Relaxed structures: Cd4GeSiO8

Biaxial strain was applied to Cd4GeSiO8 in the (010) plane. Positive strain is tensile. Indices refer to the conventional cell of the ordered crystal (P2/m). The atoms and the rest of the lattice relaxed, so that the only stress is the imposed one.

Cd4GeSiO8 (P2/m), relaxed in rev-vdW-DF2 (CP2K):
{"group": "P2/m", "cell": {"a": 5.543, "b": 3.012, "c": 9.721, "beta": 90.47}, "sites": [["Cd", "2n", 0.0591, 0.5, 0.3328], ["Cd", "2n", 0.4409, 0.5, 0.8211], ["Ge", "1a", 0, 0, 0], ["O", "2m", 0.1214, 0, 0.8167], ["O", "2m", 0.3814, 0, 0.3315], ["O", "2n", 0.2234, 0.5, 0.0422], ["O", "2n", 0.2944, 0.5, 0.5424], ["Si", "1g", 0.5, 0, 0.5]]}

Cd4GeSiO8 (P2/m), +0.8% biaxial strain in the (010) plane, relaxed in HSE06 (VASP):
{"group": "P2/m", "cell": {"a": 5.509, "b": 2.959, "c": 9.717, "beta": 90.58}, "sites": [["Cd", "2n", 0.0578, 0.5, 0.3316], ["Cd", "2n", 0.4424, 0.5, 0.8212], ["Ge", "1a", 0, 0, 0], ["O", "2m", 0.1226, 0, 0.8202], ["O", "2m", 0.3809, 0, 0.3323], ["O", "2n", 0.2192, 0.5, 0.0432], ["O", "2n", 0.2947, 0.5, 0.5418], ["Si", "1g", 0.5, 0, 0.5]]}

Cd4GeSiO8 (P2/m), +0.8% biaxial strain in the (010) plane, relaxed in PBEsol (Quantum ESPRESSO):
{"group": "P2/m", "cell": {"a": 5.501, "b": 2.952, "c": 9.734, "beta": 90.44}, "sites": [["Cd", "2n", 0.0583, 0.5, 0.3325], ["Cd", "2n", 0.4418, 0.5, 0.8223], ["Ge", "1a", 0, 0, 0], ["O", "2m", 0.1201, 0, 0.8181], ["O", "2m", 0.3831, 0, 0.3307], ["O", "2n", 0.223, 0.5, 0.041], ["O", "2n", 0.2931, 0.5, 0.5406], ["Si", "1g", 0.5, 0, 0.5]]}

Cd4GeSiO8 (P2/m), +0.8% biaxial strain in the (010) plane, relaxed in r2SCAN (VASP):
{"group": "P2/m", "cell": {"a": 5.531, "b": 2.961, "c": 9.711, "beta": 90.47}, "sites": [["Cd", "2n", 0.0585, 0.5, 0.332], ["Cd", "2n", 0.4417, 0.5, 0.8218], ["Ge", "1a", 0, 0, 0], ["O", "2m", 0.1213, 0, 0.8192], ["O", "2m", 0.3819, 0, 0.3318], ["O", "2n", 0.2202, 0.5, 0.0427], ["O", "2n", 0.2949, 0.5, 0.542], ["Si", "1g", 0.5, 0, 0.5]]}

Cd4GeSiO8 (P2/m), +0.8% biaxial strain in the (010) plane, relaxed in rev-vdW-DF2 (CP2K):
{"group": "P2/m", "cell": {"a": 5.588, "b": 2.996, "c": 9.801, "beta": 90.47}, "sites": [["Cd", "2n", 0.0593, 0.5, 0.333], ["Cd", "2n", 0.4408, 0.5, 0.8212], ["Ge", "1a", 0, 0, 0], ["O", "2m", 0.1205, 0, 0.8168], ["O", "2m", 0.3827, 0, 0.3317], ["O", "2n", 0.2234, 0.5, 0.0414], ["O", "2n", 0.2947, 0.5, 0.5414], ["Si", "1g", 0.5, 0, 0.5]]}

Cd4GeSiO8 (P2/m), +1.6% biaxial strain in the (010) plane, relaxed in HSE06 (VASP):
{"group": "P2/m", "cell": {"a": 5.553, "b": 2.946, "c": 9.794, "beta": 90.58}, "sites": [["Cd", "2n", 0.0579, 0.5, 0.3315], ["Cd", "2n", 0.4425, 0.5, 0.821], ["Ge", "1a", 0, 0, 0], ["O", "2m", 0.1225, 0, 0.8205], ["O", "2m", 0.3814, 0, 0.3325], ["O", "2n", 0.2186, 0.5, 0.043], ["O", "2n", 0.2954, 0.5, 0.5413], ["Si", "1g", 0.5, 0, 0.5]]}

Cd4GeSiO8 (P2/m), +1.6% biaxial strain in the (010) plane, relaxed in PBEsol (Quantum ESPRESSO):
{"group": "P2/m", "cell": {"a": 5.545, "b": 2.937, "c": 9.811, "beta": 90.44}, "sites": [["Cd", "2n", 0.0584, 0.5, 0.3326], ["Cd", "2n", 0.4417, 0.5, 0.8222], ["Ge", "1a", 0, 0, 0], ["O", "2m", 0.1197, 0, 0.8183], ["O", "2m", 0.3837, 0, 0.331], ["O", "2n", 0.2226, 0.5, 0.0406], ["O", "2n", 0.2937, 0.5, 0.5401], ["Si", "1g", 0.5, 0, 0.5]]}

Cd4GeSiO8 (P2/m), +1.6% biaxial strain in the (010) plane, relaxed in r2SCAN (VASP):
{"group": "P2/m", "cell": {"a": 5.575, "b": 2.946, "c": 9.788, "beta": 90.47}, "sites": [["Cd", "2n", 0.0586, 0.5, 0.332], ["Cd", "2n", 0.4417, 0.5, 0.8216], ["Ge", "1a", 0, 0, 0], ["O", "2m", 0.1209, 0, 0.8194], ["O", "2m", 0.3825, 0, 0.3321], ["O", "2n", 0.2197, 0.5, 0.0423], ["O", "2n", 0.2954, 0.5, 0.5414], ["Si", "1g", 0.5, 0, 0.5]]}

Cd4GeSiO8 (P2/m), +1.6% biaxial strain in the (010) plane, relaxed in rev-vdW-DF2 (CP2K):
{"group": "P2/m", "cell": {"a": 5.633, "b": 2.981, "c": 9.879, "beta": 90.47}, "sites": [["Cd", "2n", 0.06, 0.5, 0.3331], ["Cd", "2n", 0.4403, 0.5, 0.8211], ["Ge", "1a", 0, 0, 0], ["O", "2m", 0.1193, 0, 0.8168], ["O", "2m", 0.3847, 0, 0.3317], ["O", "2n", 0.2234, 0.5, 0.0404], ["O", "2n", 0.2948, 0.5, 0.5401], ["Si", "1g", 0.5, 0, 0.5]]}

Cd4GeSiO8 (P2/m), +2.4% biaxial strain in the (010) plane, relaxed in HSE06 (VASP):
{"group": "P2/m", "cell": {"a": 5.596, "b": 2.932, "c": 9.872, "beta": 90.58}, "sites": [["Cd", "2n", 0.0582, 0.5, 0.3313], ["Cd", "2n", 0.4424, 0.5, 0.8206], ["Ge", "1a", 0, 0, 0], ["O", "2m", 0.1225, 0, 0.8207], ["O", "2m", 0.3817, 0, 0.3328], ["O", "2n", 0.2178, 0.5, 0.0428], ["O", "2n", 0.2962, 0.5, 0.5408], ["Si", "1g", 0.5, 0, 0.5]]}

Cd4GeSiO8 (P2/m), +2.4% biaxial strain in the (010) plane, relaxed in PBEsol (Quantum ESPRESSO):
{"group": "P2/m", "cell": {"a": 5.589, "b": 2.923, "c": 9.889, "beta": 90.44}, "sites": [["Cd", "2n", 0.059, 0.5, 0.3325], ["Cd", "2n", 0.4412, 0.5, 0.822], ["Ge", "1a", 0, 0, 0], ["O", "2m", 0.119, 0, 0.8184], ["O", "2m", 0.3847, 0, 0.3311], ["O", "2n", 0.2221, 0.5, 0.0401], ["O", "2n", 0.2943, 0.5, 0.5393], ["Si", "1g", 0.5, 0, 0.5]]}

Cd4GeSiO8 (P2/m), +2.4% biaxial strain in the (010) plane, relaxed in r2SCAN (VASP):
{"group": "P2/m", "cell": {"a": 5.619, "b": 2.933, "c": 9.865, "beta": 90.47}, "sites": [["Cd", "2n", 0.0589, 0.5, 0.3319], ["Cd", "2n", 0.4415, 0.5, 0.8213], ["Ge", "1a", 0, 0, 0], ["O", "2m", 0.1205, 0, 0.8196], ["O", "2m", 0.3832, 0, 0.3323], ["O", "2n", 0.2191, 0.5, 0.042], ["O", "2n", 0.2961, 0.5, 0.5408], ["Si", "1g", 0.5, 0, 0.5]]}

Cd4GeSiO8 (P2/m), +2.4% biaxial strain in the (010) plane, relaxed in rev-vdW-DF2 (CP2K):
{"group": "P2/m", "cell": {"a": 5.677, "b": 2.968, "c": 9.956, "beta": 90.47}, "sites": [["Cd", "2n", 0.0607, 0.5, 0.333], ["Cd", "2n", 0.4397, 0.5, 0.8209], ["Ge", "1a", 0, 0, 0], ["O", "2m", 0.1187, 0, 0.8169], ["O", "2m", 0.3856, 0, 0.3318], ["O", "2n", 0.2228, 0.5, 0.04], ["O", "2n", 0.2955, 0.5, 0.5395], ["Si", "1g", 0.5, 0, 0.5]]}

Cd4GeSiO8 (P2/m), +2.4% biaxial strain in the (010) plane, other dimensions held, relaxed in HSE06 (VASP):
{"group": "P2/m", "cell": {"a": 5.596, "b": 2.974, "c": 9.872, "beta": 90.58}, "sites": [["Cd", "2n", 0.0594, 0.5, 0.331], ["Cd", "2n", 0.4411, 0.5, 0.8203], ["Ge", "1a", 0, 0, 0], ["O", "2m", 0.1219, 0, 0.8207], ["O", "2m", 0.3826, 0, 0.333], ["O", "2n", 0.2175, 0.5, 0.0427], ["O", "2n", 0.2957, 0.5, 0.5406], ["Si", "1g", 0.5, 0, 0.5]]}

Cd4GeSiO8 (P2/m), +2.4% biaxial strain in the (010) plane, other dimensions held, relaxed in PBEsol (Quantum ESPRESSO):
{"group": "P2/m", "cell": {"a": 5.589, "b": 2.968, "c": 9.889, "beta": 90.44}, "sites": [["Cd", "2n", 0.0603, 0.5, 0.3321], ["Cd", "2n", 0.4399, 0.5, 0.8216], ["Ge", "1a", 0, 0, 0], ["O", "2m", 0.1183, 0, 0.8184], ["O", "2m", 0.3858, 0, 0.3313], ["O", "2n", 0.2218, 0.5, 0.0399], ["O", "2n", 0.2938, 0.5, 0.5389], ["Si", "1g", 0.5, 0, 0.5]]}

Cd4GeSiO8 (P2/m), +2.4% biaxial strain in the (010) plane, other dimensions held, relaxed in r2SCAN (VASP):
{"group": "P2/m", "cell": {"a": 5.619, "b": 2.977, "c": 9.865, "beta": 90.47}, "sites": [["Cd", "2n", 0.0602, 0.5, 0.3314], ["Cd", "2n", 0.4402, 0.5, 0.8209], ["Ge", "1a", 0, 0, 0], ["O", "2m", 0.1201, 0, 0.8197], ["O", "2m", 0.384, 0, 0.3325], ["O", "2n", 0.2188, 0.5, 0.0419], ["O", "2n", 0.2957, 0.5, 0.5406], ["Si", "1g", 0.5, 0, 0.5]]}

Cd4GeSiO8 (P2/m), +2.4% biaxial strain in the (010) plane, other dimensions held, relaxed in rev-vdW-DF2 (CP2K):
{"group": "P2/m", "cell": {"a": 5.677, "b": 3.012, "c": 9.956, "beta": 90.47}, "sites": [["Cd", "2n", 0.0619, 0.5, 0.3326], ["Cd", "2n", 0.4383, 0.5, 0.8204], ["Ge", "1a", 0, 0, 0], ["O", "2m", 0.1179, 0, 0.8168], ["O", "2m", 0.3868, 0, 0.332], ["O", "2n", 0.2227, 0.5, 0.0397], ["O", "2n", 0.2949, 0.5, 0.5391], ["Si", "1g", 0.5, 0, 0.5]]}
